Relaxed structures: Ti4AlSiN2

One point defect at a time was put into Ti4AlSiN2: N vacancy; Al vacancy; N-on-Si antisite. The perfect cell has 32 atoms. Its lattice was held, and the atoms relaxed.

Ti4AlSiN2 (P-6m2), relaxed in PBEsol:
{"group": "P-6m2", "cell": {"a": 2.959, "c": 13.132}, "sites": [["Al", "1a", 0, 0, 0], ["N", "2i", "2/3", "1/3", 0.2564], ["Si", "1d", "1/3", "2/3", 0.5], ["Ti", "2g", 0, 0, 0.3461], ["Ti", "2h", "1/3", "2/3", 0.1696]]}

Ti4AlSiN2 (P-6m2), relaxed in r2SCAN+D3(BJ)-ATM:
{"group": "P-6m2", "cell": {"a": 2.965, "c": 13.159}, "sites": [["Al", "1a", 0, 0, 0], ["N", "2i", "2/3", "1/3", 0.2564], ["Si", "1d", "1/3", "2/3", 0.5], ["Ti", "2g", 0, 0, 0.3468], ["Ti", "2h", "1/3", "2/3", 0.1687]]}

A neutral N vacancy in Ti4AlSiN2 (P-6m2), 32-atom cell, relaxed in r2SCAN:
{"group": "P3m1", "cell": {"a": 5.952, "c": 13.195}, "sites": [["Al", "1a", 0, 0, 0.9991], ["Al", "3d", 0.5008, 0.0016, 0.0001], ["N", "1b", "1/3", "2/3", 0.7429], ["N", "3d", 0.333, 0.1665, 0.7432], ["N", "3d", 0.3337, 0.1669, 0.2575], ["Si", "1c", "2/3", "1/3", 0.4994], ["Si", "3d", 0.1658, 0.3316, 0.5], ["Ti", "1a", 0, 0, 0.3452], ["Ti", "1a", 0, 0, 0.6541], ["Ti", "1c", "2/3", "1/3", 0.1716], ["Ti", "1c", "2/3", "1/3", 0.8293], ["Ti", "3d", 0.1616, 0.3231, 0.1682], ["Ti", "3d", 0.1669, 0.3338, 0.8307], ["Ti", "3d", 0.5001, 0.0001, 0.6524], ["Ti", "3d", 0.5037, 0.0074, 0.3484]]}

A neutral N vacancy in Ti4AlSiN2 (P-6m2), 32-atom cell, relaxed in PBEsol:
{"group": "P3m1", "cell": {"a": 5.918, "c": 13.132}, "sites": [["Al", "1c", "2/3", "1/3", 0.9992], ["Al", "3d", 0.1672, 0.3345, 0], ["N", "1a", 0, 0, 0.7431], ["N", "3d", 0.0004, 0.5002, 0.2572], ["N", "3d", 0.5002, 0.0003, 0.7433], ["Si", "1b", "1/3", "2/3", 0.4997], ["Si", "3d", 0.3339, 0.167, 0.4999], ["Ti", "1b", "1/3", "2/3", 0.1717], ["Ti", "1b", "1/3", "2/3", 0.829], ["Ti", "1c", "2/3", "1/3", 0.3449], ["Ti", "1c", "2/3", "1/3", 0.6546], ["Ti", "3d", 0.1667, 0.3335, 0.6533], ["Ti", "3d", 0.1704, 0.3409, 0.3479], ["Ti", "3d", 0.3329, 0.1664, 0.8302], ["Ti", "3d", 0.3429, 0.1714, 0.1685]]}

A neutral N vacancy in Ti4AlSiN2 (P-6m2), 32-atom cell, relaxed in r2SCAN+D3(BJ)-ATM:
{"group": "P3m1", "cell": {"a": 5.931, "c": 13.159}, "sites": [["Al", "1c", "2/3", "1/3", 0.9992], ["Al", "3d", 0.1674, 0.3348, 0.0001], ["N", "1a", 0, 0, 0.7429], ["N", "3d", 0.0004, 0.5002, 0.2574], ["N", "3d", 0.5001, 0.0003, 0.7432], ["Si", "1b", "1/3", "2/3", 0.4994], ["Si", "3d", 0.335, 0.1675, 0.5], ["Ti", "1b", "1/3", "2/3", 0.1712], ["Ti", "1b", "1/3", "2/3", 0.8297], ["Ti", "1c", "2/3", "1/3", 0.3454], ["Ti", "1c", "2/3", "1/3", 0.6539], ["Ti", "3d", 0.1667, 0.3335, 0.6523], ["Ti", "3d", 0.1701, 0.3403, 0.3485], ["Ti", "3d", 0.3329, 0.1664, 0.8311], ["Ti", "3d", 0.343, 0.1715, 0.1679]]}

A neutral Al vacancy in Ti4AlSiN2 (P-6m2), 32-atom cell, relaxed in r2SCAN:
{"group": "P-6m2", "cell": {"a": 5.952, "c": 13.195}, "sites": [["Al", "3j", 0.5007, 0.0015, 0], ["N", "2h", "1/3", "2/3", 0.253], ["N", "6n", 0.3344, 0.1672, 0.256], ["Si", "1f", "2/3", "1/3", 0.5], ["Si", "3k", 0.166, 0.332, 0.5], ["Ti", "2g", 0, 0, 0.3454], ["Ti", "2i", "2/3", "1/3", 0.169], ["Ti", "6n", 0.165, 0.33, 0.169], ["Ti", "6n", 0.5001, 0.0002, 0.3458]]}

A neutral Al vacancy in Ti4AlSiN2 (P-6m2), 32-atom cell, relaxed in PBEsol:
{"group": "P-6m2", "cell": {"a": 5.918, "c": 13.132}, "sites": [["Al", "3j", 0.1681, 0.3362, 0], ["N", "2g", 0, 0, 0.2532], ["N", "6n", 0.0008, 0.5004, 0.2557], ["Si", "1d", "1/3", "2/3", 0.5], ["Si", "3k", 0.3349, 0.1675, 0.5], ["Ti", "2h", "1/3", "2/3", 0.1696], ["Ti", "2i", "2/3", "1/3", 0.3446], ["Ti", "6n", 0.1668, 0.3336, 0.3452], ["Ti", "6n", 0.3354, 0.1677, 0.1694]]}

A neutral Al vacancy in Ti4AlSiN2 (P-6m2), 32-atom cell, relaxed in r2SCAN+D3(BJ)-ATM:
{"group": "P-6m2", "cell": {"a": 5.931, "c": 13.159}, "sites": [["Al", "3j", 0.5007, 0.0014, 0], ["N", "2h", "1/3", "2/3", 0.2528], ["N", "6n", 0.3344, 0.1672, 0.2558], ["Si", "1f", "2/3", "1/3", 0.5], ["Si", "3k", 0.1661, 0.3321, 0.5], ["Ti", "2g", 0, 0, 0.3455], ["Ti", "2i", "2/3", "1/3", 0.1687], ["Ti", "6n", 0.1649, 0.3298, 0.1684], ["Ti", "6n", 0.5001, 0.0001, 0.3459]]}

A neutral N-on-Si antisite in Ti4AlSiN2 (P-6m2), 32-atom cell, relaxed in r2SCAN:
{"group": "P3m1", "cell": {"a": 5.952, "c": 13.195}, "sites": [["Al", "1b", "1/3", "2/3", 0.0025], ["Al", "3d", 0.3335, 0.1667, 0.0017], ["N", "1a", 0, 0, 0.427], ["N", "1c", "2/3", "1/3", 0.2578], ["N", "1c", "2/3", "1/3", 0.7437], ["N", "3d", 0.1679, 0.3357, 0.2592], ["N", "3d", 0.168, 0.336, 0.7441], ["Si", "3d", 0.5111, 0.0223, 0.5043], ["Ti", "1a", 0, 0, 0.1698], ["Ti", "1a", 0, 0, 0.8318], ["Ti", "1b", "1/3", "2/3", 0.35], ["Ti", "1b", "1/3", "2/3", 0.6483], ["Ti", "3d", 0.002, 0.501, 0.8318], ["Ti", "3d", 0.3181, 0.1591, 0.3513], ["Ti", "3d", 0.3305, 0.1652, 0.6564], ["Ti", "3d", 0.5007, 0.0014, 0.1722]]}

A neutral N-on-Si antisite in Ti4AlSiN2 (P-6m2), 32-atom cell, relaxed in PBEsol:
{"group": "P3m1", "cell": {"a": 5.918, "c": 13.132}, "sites": [["Al", "1b", "1/3", "2/3", 0.0025], ["Al", "3d", 0.3335, 0.1668, 0.0017], ["N", "1a", 0, 0, 0.431], ["N", "1c", "2/3", "1/3", 0.2586], ["N", "1c", "2/3", "1/3", 0.7432], ["N", "3d", 0.1676, 0.3351, 0.2593], ["N", "3d", 0.1677, 0.3354, 0.7435], ["Si", "3d", 0.5079, 0.0158, 0.5037], ["Ti", "1a", 0, 0, 0.1709], ["Ti", "1a", 0, 0, 0.8305], ["Ti", "1b", "1/3", "2/3", 0.3489], ["Ti", "1b", "1/3", "2/3", 0.6499], ["Ti", "3d", 0.0016, 0.5008, 0.8308], ["Ti", "3d", 0.3179, 0.1589, 0.3515], ["Ti", "3d", 0.3318, 0.1659, 0.6558], ["Ti", "3d", 0.5008, 0.0017, 0.1732]]}

A neutral N-on-Si antisite in Ti4AlSiN2 (P-6m2), 32-atom cell, relaxed in r2SCAN+D3(BJ)-ATM:
{"group": "P3m1", "cell": {"a": 5.931, "c": 13.159}, "sites": [["Al", "1b", "1/3", "2/3", 0.0025], ["Al", "3d", 0.3334, 0.1667, 0.0017], ["N", "1a", 0, 0, 0.4282], ["N", "1c", "2/3", "1/3", 0.258], ["N", "1c", "2/3", "1/3", 0.7436], ["N", "3d", 0.1678, 0.3357, 0.2592], ["N", "3d", 0.168, 0.336, 0.744], ["Si", "3d", 0.5108, 0.0217, 0.5042], ["Ti", "1a", 0, 0, 0.1697], ["Ti", "1a", 0, 0, 0.8319], ["Ti", "1b", "1/3", "2/3", 0.3502], ["Ti", "1b", "1/3", "2/3", 0.648], ["Ti", "3d", 0.0019, 0.501, 0.832], ["Ti", "3d", 0.3185, 0.1592, 0.3516], ["Ti", "3d", 0.3303, 0.1652, 0.656], ["Ti", "3d", 0.5007, 0.0014, 0.172]]}
